Relaxed structures: Pt2Si

A uniaxial stress strained Pt2Si along [110]. Positive strain is tensile. The atoms and the rest of the lattice relaxed, so that the only stress is the imposed one.

Pt2Si (I4/mmm), relaxed in rMS-RPBEl (VASP):
{"group": "I4/mmm", "cell": {"a": 3.93, "c": 5.95}, "sites": [["Pt", "4d", 0, 0.5, 0.25], ["Si", "2a", 0, 0, 0]]}

Pt2Si (I4/mmm), -2% uniaxial strain along [110], relaxed in r2SCAN (our DFT code):
{"group": "Fmmm", "cell": {"a": 5.463, "b": 5.58, "c": 6.026}, "sites": [["Pt", "8f", 0.25, 0.25, 0.25], ["Si", "4a", 0, 0, 0]]}

Pt2Si (I4/mmm), -2% uniaxial strain along [110], relaxed in PBEsol (our DFT code):
{"group": "Fmmm", "cell": {"a": 5.444, "b": 5.559, "c": 6.013}, "sites": [["Pt", "8f", 0.25, 0.25, 0.25], ["Si", "4a", 0, 0, 0]]}

Pt2Si (I4/mmm), -2% uniaxial strain along [110], relaxed in rMS-RPBEl (VASP):
{"group": "Fmmm", "cell": {"a": 5.448, "b": 5.559, "c": 6.021}, "sites": [["Pt", "8f", 0.25, 0.25, 0.25], ["Si", "4a", 0, 0, 0]]}

Pt2Si (I4/mmm), -2% uniaxial strain along [110], relaxed in HSE06 (our DFT code):
{"group": "Fmmm", "cell": {"a": 5.448, "b": 5.572, "c": 5.997}, "sites": [["Pt", "8f", 0.25, 0.25, 0.25], ["Si", "4a", 0, 0, 0]]}

Pt2Si (I4/mmm), -1% uniaxial strain along [110], relaxed in r2SCAN (our DFT code):
{"group": "Fmmm", "cell": {"a": 5.519, "b": 5.578, "c": 5.995}, "sites": [["Pt", "8f", 0.25, 0.25, 0.25], ["Si", "4a", 0, 0, 0]]}

Pt2Si (I4/mmm), -1% uniaxial strain along [110], relaxed in PBEsol (our DFT code):
{"group": "Fmmm", "cell": {"a": 5.5, "b": 5.558, "c": 5.979}, "sites": [["Pt", "8f", 0.25, 0.25, 0.25], ["Si", "4a", 0, 0, 0]]}

Pt2Si (I4/mmm), -1% uniaxial strain along [110], relaxed in rMS-RPBEl (VASP):
{"group": "Fmmm", "cell": {"a": 5.503, "b": 5.561, "c": 5.982}, "sites": [["Pt", "8f", 0.25, 0.25, 0.25], ["Si", "4a", 0, 0, 0]]}

Pt2Si (I4/mmm), -1% uniaxial strain along [110], relaxed in HSE06 (our DFT code):
{"group": "Fmmm", "cell": {"a": 5.503, "b": 5.568, "c": 5.968}, "sites": [["Pt", "8f", 0.25, 0.25, 0.25], ["Si", "4a", 0, 0, 0]]}

Pt2Si (I4/mmm), +1% uniaxial strain along [110], relaxed in r2SCAN (our DFT code):
{"group": "Fmmm", "cell": {"a": 5.574, "b": 5.63, "c": 5.932}, "sites": [["Pt", "8f", 0.25, 0.25, 0.25], ["Si", "4a", 0, 0, 0]]}

Pt2Si (I4/mmm), +1% uniaxial strain along [110], relaxed in PBEsol (our DFT code):
{"group": "Fmmm", "cell": {"a": 5.555, "b": 5.611, "c": 5.913}, "sites": [["Pt", "8f", 0.25, 0.25, 0.25], ["Si", "4a", 0, 0, 0]]}

Pt2Si (I4/mmm), +1% uniaxial strain along [110], relaxed in rMS-RPBEl (VASP):
{"group": "Fmmm", "cell": {"a": 5.558, "b": 5.614, "c": 5.916}, "sites": [["Pt", "8f", 0.25, 0.25, 0.25], ["Si", "4a", 0, 0, 0]]}

Pt2Si (I4/mmm), +1% uniaxial strain along [110], relaxed in HSE06 (our DFT code):
{"group": "Fmmm", "cell": {"a": 5.556, "b": 5.615, "c": 5.929}, "sites": [["Pt", "8f", 0.25, 0.25, 0.25], ["Si", "4a", 0, 0, 0]]}

Pt2Si (I4/mmm), +2% uniaxial strain along [110], relaxed in r2SCAN (our DFT code):
{"group": "Fmmm", "cell": {"a": 5.574, "b": 5.686, "c": 5.895}, "sites": [["Pt", "8f", 0.25, 0.25, 0.25], ["Si", "4a", 0, 0, 0]]}

Pt2Si (I4/mmm), +2% uniaxial strain along [110], relaxed in PBEsol (our DFT code):
{"group": "Fmmm", "cell": {"a": 5.556, "b": 5.667, "c": 5.875}, "sites": [["Pt", "8f", 0.25, 0.25, 0.25], ["Si", "4a", 0, 0, 0]]}

Pt2Si (I4/mmm), +2% uniaxial strain along [110], relaxed in rMS-RPBEl (VASP):
{"group": "Fmmm", "cell": {"a": 5.56, "b": 5.67, "c": 5.874}, "sites": [["Pt", "8f", 0.25, 0.25, 0.25], ["Si", "4a", 0, 0, 0]]}

Pt2Si (I4/mmm), +2% uniaxial strain along [110], relaxed in HSE06 (our DFT code):
{"group": "Fmmm", "cell": {"a": 5.552, "b": 5.67, "c": 5.902}, "sites": [["Pt", "8f", 0.25, 0.25, 0.25], ["Si", "4a", 0, 0, 0]]}

Pt2Si (I4/mmm), +2% uniaxial strain along [110], other dimensions held, relaxed in r2SCAN (our DFT code):
{"group": "Fmmm", "cell": {"a": 5.575, "b": 5.686, "c": 5.966}, "sites": [["Pt", "8f", 0.25, 0.25, 0.25], ["Si", "4a", 0, 0, 0]]}

Pt2Si (I4/mmm), +2% uniaxial strain along [110], other dimensions held, relaxed in PBEsol (our DFT code):
{"group": "Fmmm", "cell": {"a": 5.556, "b": 5.667, "c": 5.948}, "sites": [["Pt", "8f", 0.25, 0.25, 0.25], ["Si", "4a", 0, 0, 0]]}

Pt2Si (I4/mmm), +2% uniaxial strain along [110], other dimensions held, relaxed in rMS-RPBEl (VASP):
{"group": "Fmmm", "cell": {"a": 5.559, "b": 5.67, "c": 5.949}, "sites": [["Pt", "8f", 0.25, 0.25, 0.25], ["Si", "4a", 0, 0, 0]]}

Pt2Si (I4/mmm), +2% uniaxial strain along [110], other dimensions held, relaxed in HSE06 (our DFT code):
{"group": "Fmmm", "cell": {"a": 5.559, "b": 5.67, "c": 5.952}, "sites": [["Pt", "8f", 0.25, 0.25, 0.25], ["Si", "4a", 0, 0, 0]]}
